Relaxed structures: Al3N2P

One point defect at a time was put into Al3N2P: N vacancy (site 1 of 4); P-on-Al antisite (site 5 of 6); P vacancy (site 1 of 2). The perfect cell has 36 atoms. Its lattice was held, and the atoms relaxed.

Al3N2P (Cm), relaxed in LDA (our DFT code):
{"group": "Cm", "cell": {"a": 12.36, "b": 3.312, "c": 7.908, "beta": 105.6}, "sites": [["Al", "2a", 0.0419, 0.5, 0.1287], ["Al", "2a", 0.1309, 0.5, 0.6857], ["Al", "2a", 0.2276, 0, 0.4345], ["Al", "2a", 0.2971, 0, 0.0761], ["Al", "2a", 0.3755, 0.5, 0.8054], ["Al", "2a", 0.4351, 0.5, 0.3662], ["N", "2a", 0.0643, 0, 0.2663], ["N", "2a", 0.2473, 0.5, 0.5785], ["N", "2a", 0.3498, 0, 0.3177], ["N", "2a", 0.4024, 0, 0.9441], ["P", "2a", 0.0091, 0, 0.6534], ["P", "2a", 0.1791, 0.5, 0.9833]]}

Al3N2P (Cm), relaxed in r2SCAN+D4 (our DFT code):
{"group": "Cm", "cell": {"a": 12.419, "b": 3.331, "c": 7.949, "beta": 105.44}, "sites": [["Al", "2a", 0.0419, 0.5, 0.1281], ["Al", "2a", 0.1307, 0.5, 0.688], ["Al", "2a", 0.2273, 0, 0.4351], ["Al", "2a", 0.2974, 0, 0.076], ["Al", "2a", 0.3762, 0.5, 0.8047], ["Al", "2a", 0.4351, 0.5, 0.3658], ["N", "2a", 0.0637, 0, 0.2653], ["N", "2a", 0.2463, 0.5, 0.5791], ["N", "2a", 0.3496, 0, 0.3173], ["N", "2a", 0.4026, 0, 0.9439], ["P", "2a", 0.0092, 0, 0.6519], ["P", "2a", 0.1801, 0.5, 0.9848]]}

A neutral N vacancy (site 1 of 4) in Al3N2P (Cm), 36-atom cell, spin-polarized, relaxed in r2SCAN (our DFT code):
35
Lattice="-2.0595 0 7.7002 6.2304 -5.0084 -0.0395 6.2304 5.0084 -0.0395" pbc="T T T"
Al 9.765 -1.715 0.53
Al 9.765 1.715 0.53
Al 3.566 0 0.555
Al 6.471 -3.347 0.959
Al 6.514 0 0.954
Al 6.471 3.347 0.959
N 6.436 -1.703 1.966
N 6.436 1.703 1.966
N 0.187 0 2.051
N 3.664 -3.296 2.426
N 3.7 0 2.411
N 3.664 3.296 2.426
Al 10.81 0 2.739
Al 4.662 -1.662 2.806
Al 4.662 1.662 2.806
Al 8.072 -1.753 3.144
Al 8.072 1.753 3.144
Al 1.941 0 3.331
N 1.858 -1.646 4.428
N 1.858 1.646 4.428
P 11.085 0 4.948
P 5.135 -1.565 4.985
P 5.135 1.565 4.985
Al 6.401 -3.374 5.237
Al 6.827 0 5.197
Al 6.401 3.374 5.237
Al 3.098 -1.653 6.149
Al 3.098 1.653 6.149
Al 9.24 0 6.364
N 3.093 0 7.233
N 3.083 -3.28 7.294
N 3.083 3.28 7.294
P 0.191 -1.643 7.563
P 6.478 0 7.551
P 0.191 1.643 7.563

A neutral N vacancy (site 1 of 4) in Al3N2P (Cm), 36-atom cell, spin-polarized, relaxed in PBEsol (VASP):
35
Lattice="-2.0786 0 7.7023 6.2288 -5.0051 -0.0554 6.2288 5.0051 -0.0554" pbc="T T T"
Al 9.751 -1.716 0.503
Al 3.565 0 0.547
Al 9.751 1.716 0.503
Al 6.519 0 0.935
Al 6.466 -3.343 0.952
Al 6.466 3.343 0.952
N 6.439 -1.695 1.959
N 6.439 1.695 1.959
N 0.189 0 2.066
N 3.657 -3.295 2.42
N 3.692 0 2.407
N 3.657 3.295 2.42
Al 10.796 0 2.708
Al 4.654 -1.66 2.798
Al 4.654 1.66 2.798
Al 8.071 -1.752 3.134
Al 8.071 1.752 3.134
Al 1.933 0 3.317
N 1.861 -1.642 4.425
N 1.861 1.642 4.425
P 11.045 0 4.926
P 5.123 -1.552 4.986
P 5.123 1.552 4.986
Al 6.845 0 5.124
Al 6.386 -3.377 5.201
Al 6.386 3.377 5.201
Al 3.069 -1.651 6.139
Al 3.069 1.651 6.139
Al 9.209 0 6.355
N 3.074 0 7.22
N 3.06 -3.272 7.283
N 3.06 3.272 7.283
P 0.155 -1.635 7.547
P 6.453 0 7.487
P 0.155 1.635 7.547

A neutral N vacancy (site 1 of 4) in Al3N2P (Cm), 36-atom cell, spin-polarized, relaxed in LDA (our DFT code):
35
Lattice="-2.0607 0 7.6347 6.1798 -4.9685 -0.0537 6.1798 4.9685 -0.0537" pbc="T T T"
Al 9.674 -1.704 0.501
Al 3.537 0 0.542
Al 9.674 1.704 0.501
Al 6.413 -3.318 0.946
Al 6.465 0 0.929
Al 6.413 3.318 0.946
N 6.387 -1.683 1.944
N 6.387 1.683 1.944
N 0.186 0 2.048
N 3.628 -3.27 2.4
N 3.664 0 2.387
N 3.628 3.27 2.4
Al 10.71 0 2.685
Al 4.617 -1.647 2.774
Al 4.617 1.647 2.774
Al 8.008 -1.742 3.108
Al 8.008 1.742 3.108
Al 1.918 0 3.287
N 1.848 -1.628 4.385
N 1.848 1.628 4.385
P 5.089 -1.537 4.945
P 10.96 0 4.886
P 5.089 1.537 4.945
Al 6.804 0 5.077
Al 6.338 -3.353 5.156
Al 6.338 3.353 5.156
Al 3.046 -1.639 6.084
Al 3.046 1.639 6.084
Al 9.138 0 6.303
N 3.036 -3.248 7.221
N 3.051 0 7.158
N 3.036 3.248 7.221
P 6.403 0 7.425
P 0.154 -1.623 7.482
P 0.154 1.623 7.482

A neutral N vacancy (site 1 of 4) in Al3N2P (Cm), 36-atom cell, spin-polarized, relaxed in r2SCAN+D4 (our DFT code) (doubtful):
35
Lattice="-2.0602 0 7.677 6.2092 -4.9958 -0.0456 6.2092 4.9958 -0.0456" pbc="T T T"
Al 9.727 -1.704 0.516
Al 3.552 0 0.548
Al 9.727 1.704 0.516
Al 6.486 0 0.934
Al 6.452 -3.336 0.954
Al 6.452 3.336 0.954
N 6.419 -1.693 1.956
N 6.419 1.693 1.956
N 0.19 0 2.052
N 3.645 -3.291 2.415
N 3.684 0 2.401
N 3.645 3.291 2.415
Al 10.771 0 2.718
Al 4.642 -1.658 2.791
Al 4.642 1.658 2.791
Al 8.043 -1.75 3.143
Al 8.043 1.75 3.143
Al 1.929 0 3.315
N 1.851 -1.639 4.416
N 1.851 1.639 4.416
P 11.039 0 4.921
P 5.111 -1.56 4.965
P 5.111 1.56 4.965
Al 6.373 -3.366 5.212
Al 6.804 0 5.157
Al 6.373 3.366 5.212
Al 3.077 -1.65 6.123
Al 3.077 1.65 6.123
Al 9.209 0 6.338
N 3.072 0 7.201
N 3.068 -3.272 7.268
N 3.068 3.272 7.268
P 0.181 -1.638 7.537
P 6.439 0 7.497
P 0.181 1.638 7.537

A neutral P-on-Al antisite (site 5 of 6) in Al3N2P (Cm), 36-atom cell, relaxed in r2SCAN (our DFT code):
36
Lattice="-2.0595 0 7.7002 6.2304 -5.0084 -0.0395 6.2304 5.0084 -0.0395" pbc="T T T"
P 9.764 -1.669 0.521
Al 9.83 1.753 0.537
Al 3.599 -0.083 0.577
Al 6.511 -3.317 0.965
Al 6.511 -0.022 0.965
Al 6.45 3.339 1.013
N 6.47 -1.669 1.996
N 0.244 0.009 2.035
N 6.474 1.66 1.995
N 3.72 3.339 2.239
N 3.712 -3.311 2.421
N 3.712 -0.028 2.421
Al 10.91 0.058 2.721
Al 4.679 -1.669 2.801
Al 4.679 1.611 2.76
Al 8.062 -1.669 3.245
Al 1.934 0.01 3.301
Al 8.164 1.659 3.261
N 8.095 0.004 4.333
N 1.88 -1.669 4.427
N 1.865 1.665 4.373
P 5.067 -1.669 5.002
P -1.26 -0.008 5.037
P 4.97 1.678 4.997
Al 6.448 3.339 5.233
Al 6.479 -3.364 5.272
Al 6.479 0.025 5.272
Al 3.07 -1.669 6.138
Al 9.176 0.069 6.112
Al 2.946 1.6 6.152
N 3.102 -3.294 7.241
N 3.102 -0.045 7.241
N 2.917 3.339 7.37
P 0.141 -1.669 7.561
P 6.548 -0.006 7.603
P 0.318 1.675 7.643

A neutral P-on-Al antisite (site 5 of 6) in Al3N2P (Cm), 36-atom cell, relaxed in PBEsol (VASP):
36
Lattice="-2.0786 0 7.7023 6.2288 -5.0051 -0.0554 6.2288 5.0051 -0.0554" pbc="T T T"
P 9.738 -1.668 0.486
Al 9.825 1.763 0.514
Al 3.596 -0.095 0.569
Al 6.504 -3.319 0.952
Al 6.504 -0.018 0.952
Al 6.44 3.337 1.005
N 6.484 -1.668 1.987
N 0.247 0.01 2.047
N 6.476 1.658 1.991
N 3.709 3.337 2.227
N 3.704 -3.309 2.417
N 3.704 -0.028 2.417
Al 10.896 0.055 2.689
Al 4.667 1.613 2.744
Al 4.679 -1.668 2.789
Al 8.072 -1.668 3.232
Al 8.161 1.66 3.24
Al 1.932 0.008 3.295
N 8.101 0.003 4.326
N 1.888 -1.668 4.417
N 1.873 1.666 4.381
P 5.047 -1.668 4.998
P -1.283 -0.018 5.044
P 4.946 1.686 4.989
Al 6.46 -3.368 5.226
Al 6.46 0.031 5.226
Al 6.447 3.337 5.192
Al 3.041 -1.668 6.13
Al 9.156 0.06 6.101
Al 2.927 1.608 6.156
N 3.082 -3.296 7.228
N 3.082 -0.041 7.228
N 2.885 3.337 7.355
P 0.098 -1.668 7.538
P 6.516 0.004 7.563
P 0.287 1.664 7.619

A neutral P-on-Al antisite (site 5 of 6) in Al3N2P (Cm), 36-atom cell, relaxed in LDA (our DFT code):
36
Lattice="-2.0607 0 7.6347 6.1798 -4.9685 -0.0537 6.1798 4.9685 -0.0537" pbc="T T T"
P 9.66 -1.656 0.485
Al 9.747 1.748 0.511
Al 3.567 -0.091 0.565
Al 6.453 -3.295 0.945
Al 6.453 -0.017 0.945
Al 6.391 3.312 0.996
N 6.434 -1.656 1.971
N 0.245 0.009 2.029
N 6.424 1.647 1.976
N 3.677 3.312 2.214
N 3.677 -3.285 2.397
N 3.677 -0.027 2.397
Al 10.809 0.053 2.669
Al 4.63 1.603 2.722
Al 4.643 -1.656 2.765
Al 8.014 -1.656 3.204
Al 8.099 1.649 3.212
Al 1.919 0.007 3.266
N 8.039 0.003 4.287
N 1.859 1.653 4.341
N 1.874 -1.656 4.379
P 4.909 1.672 4.948
P 5.008 -1.656 4.956
P -1.271 -0.016 5.002
Al 6.396 3.312 5.148
Al 6.412 -3.342 5.179
Al 6.412 0.03 5.179
Al 9.085 0.059 6.049
Al 3.018 -1.656 6.077
Al 2.905 1.597 6.103
N 3.058 -3.271 7.167
N 3.058 -0.041 7.167
N 2.866 3.312 7.294
P 0.102 -1.656 7.474
P 6.464 0.006 7.495
P 0.284 1.65 7.549

A neutral P-on-Al antisite (site 5 of 6) in Al3N2P (Cm), 36-atom cell, relaxed in r2SCAN+D4 (our DFT code):
36
Lattice="-2.0602 0 7.677 6.2092 -4.9958 -0.0456 6.2092 4.9958 -0.0456" pbc="T T T"
P 9.728 -1.665 0.509
Al 9.794 1.748 0.524
Al 3.585 -0.082 0.57
Al 6.489 -3.31 0.958
Al 6.489 -0.021 0.958
Al 6.428 3.331 1.005
N 6.448 -1.665 1.986
N 0.243 0.008 2.032
N 6.452 1.657 1.986
N 3.704 3.331 2.232
N 3.698 -3.302 2.41
N 3.698 -0.028 2.41
Al 10.868 0.057 2.702
Al 4.659 1.609 2.747
Al 4.662 -1.665 2.791
Al 8.036 -1.665 3.225
Al 8.134 1.656 3.24
Al 1.925 0.01 3.286
N 8.067 0.003 4.309
N 1.872 -1.665 4.409
N 1.858 1.662 4.354
P 5.044 -1.665 4.985
P -1.264 -0.008 5.025
P 4.945 1.674 4.979
Al 6.453 -3.356 5.243
Al 6.453 0.026 5.243
Al 6.421 3.331 5.205
Al 3.052 -1.665 6.114
Al 9.136 0.067 6.086
Al 2.927 1.599 6.131
N 3.084 -3.286 7.213
N 3.084 -0.044 7.213
N 2.9 3.331 7.342
P 0.129 -1.665 7.533
P 6.514 -0.005 7.568
P 0.305 1.67 7.614

A neutral P vacancy (site 1 of 2) in Al3N2P (Cm), 36-atom cell, spin-polarized, relaxed in r2SCAN (our DFT code):
35
Lattice="-2.0595 0 7.7002 6.2304 -5.0084 -0.0395 6.2304 5.0084 -0.0395" pbc="T T T"
Al 9.652 -1.408 0.425
Al 9.652 1.408 0.425
Al 3.563 0 0.558
Al 6.454 -3.349 0.932
Al 6.454 3.349 0.932
Al 6.566 0 0.967
N 6.476 -1.681 1.992
N 0.246 0 2.029
N 6.476 1.681 1.992
N 3.681 -3.375 2.358
N 3.698 0 2.411
N 3.681 3.375 2.358
Al 10.897 0 2.742
Al 4.663 -1.674 2.775
Al 4.663 1.674 2.775
Al 8.156 -1.648 3.281
Al 1.939 0 3.337
Al 8.156 1.648 3.281
N 1.888 -1.677 4.443
N 8.109 0 4.376
N 1.888 1.677 4.443
P 5.059 -1.608 5.024
P -1.219 0 5.015
P 5.059 1.608 5.024
Al 6.448 -3.336 5.253
Al 6.448 3.336 5.253
Al 6.585 0 5.489
Al 9.252 0 6.116
Al 3.049 -1.69 6.179
Al 3.049 1.69 6.179
N 3.039 -3.362 7.24
N 3.039 3.362 7.24
N 3.119 0 7.258
P 0.224 -1.752 7.583
P 0.224 1.752 7.583

A neutral P vacancy (site 1 of 2) in Al3N2P (Cm), 36-atom cell, spin-polarized, relaxed in PBEsol (VASP):
35
Lattice="-2.0786 0 7.7023 6.2288 -5.0051 -0.0554 6.2288 5.0051 -0.0554" pbc="T T T"
Al 9.636 -1.402 0.399
Al 9.636 1.402 0.399
Al 3.559 0 0.544
Al 6.447 -3.347 0.92
Al 6.572 0 0.942
Al 6.447 3.347 0.92
N 6.478 -1.678 1.98
N 0.25 0 2.038
N 6.478 1.678 1.98
N 3.673 -3.372 2.349
N 3.673 3.372 2.349
N 3.69 0 2.402
Al 10.888 0 2.714
Al 4.653 -1.672 2.761
Al 4.653 1.672 2.761
Al 8.146 -1.643 3.26
Al 1.932 0 3.324
Al 8.146 1.643 3.26
N 1.892 -1.678 4.43
N 8.102 0 4.372
N 1.892 1.678 4.43
P 5.037 -1.601 5.018
P -1.226 0 5.022
P 5.037 1.601 5.018
Al 6.441 -3.327 5.213
Al 6.441 3.327 5.213
Al 6.573 0 5.503
Al 9.246 0 6.087
Al 3.02 -1.692 6.171
Al 3.02 1.692 6.171
N 3.012 -3.364 7.229
N 3.101 0 7.242
N 3.012 3.364 7.229
P 0.192 -1.749 7.564
P 0.192 1.749 7.564

A neutral P vacancy (site 1 of 2) in Al3N2P (Cm), 36-atom cell, spin-polarized, relaxed in LDA (our DFT code):
35
Lattice="-2.0607 0 7.6347 6.1798 -4.9685 -0.0537 6.1798 4.9685 -0.0537" pbc="T T T"
Al 9.558 -1.388 0.399
Al 9.558 1.388 0.399
Al 3.531 0 0.539
Al 6.393 -3.323 0.914
Al 6.518 0 0.939
Al 6.393 3.323 0.914
N 6.426 -1.666 1.963
N 0.247 0 2.02
N 6.426 1.666 1.963
N 3.647 -3.347 2.33
N 3.647 3.347 2.33
N 3.663 0 2.381
Al 4.615 -1.66 2.737
Al 10.803 0 2.692
Al 4.615 1.66 2.737
Al 8.084 -1.63 3.23
Al 8.084 1.63 3.23
Al 1.918 0 3.294
N 8.039 0 4.335
N 1.879 -1.667 4.39
N 1.879 1.667 4.39
P 5.001 -1.589 4.977
P -1.213 0 4.98
P 5.001 1.589 4.977
Al 6.394 -3.302 5.168
Al 6.394 3.302 5.168
Al 6.524 0 5.457
Al 9.175 0 6.034
Al 2.997 -1.68 6.117
Al 2.997 1.68 6.117
N 2.987 -3.341 7.166
N 3.079 0 7.181
N 2.987 3.341 7.166
P 0.192 -1.738 7.5
P 0.192 1.738 7.5

A neutral P vacancy (site 1 of 2) in Al3N2P (Cm), 36-atom cell, spin-polarized, relaxed in r2SCAN+D4 (our DFT code):
35
Lattice="-2.0602 0 7.677 6.2092 -4.9958 -0.0456 6.2092 4.9958 -0.0456" pbc="T T T"
Al 9.614 -1.401 0.412
Al 9.614 1.401 0.412
Al 3.551 0 0.55
Al 6.431 -3.34 0.925
Al 6.431 3.34 0.925
Al 6.549 0 0.954
N 6.456 -1.676 1.98
N 0.247 0 2.026
N 6.456 1.676 1.98
N 3.666 -3.367 2.346
N 3.666 3.367 2.346
N 3.683 0 2.4
Al 10.857 0 2.722
Al 4.644 -1.67 2.76
Al 4.644 1.67 2.76
Al 8.124 -1.644 3.262
Al 1.929 0 3.322
Al 8.124 1.644 3.262
N 1.881 -1.673 4.425
N 8.076 0 4.358
N 1.881 1.673 4.425
P 5.035 -1.603 5.005
P -1.22 0 5.002
P 5.035 1.603 5.005
Al 6.422 -3.327 5.225
Al 6.422 3.327 5.225
Al 6.557 0 5.475
Al 9.216 0 6.086
Al 3.029 -1.686 6.155
Al 3.029 1.686 6.155
N 3.019 -3.354 7.213
N 3.103 0 7.229
N 3.019 3.354 7.213
P 0.213 -1.747 7.556
P 0.213 1.747 7.556
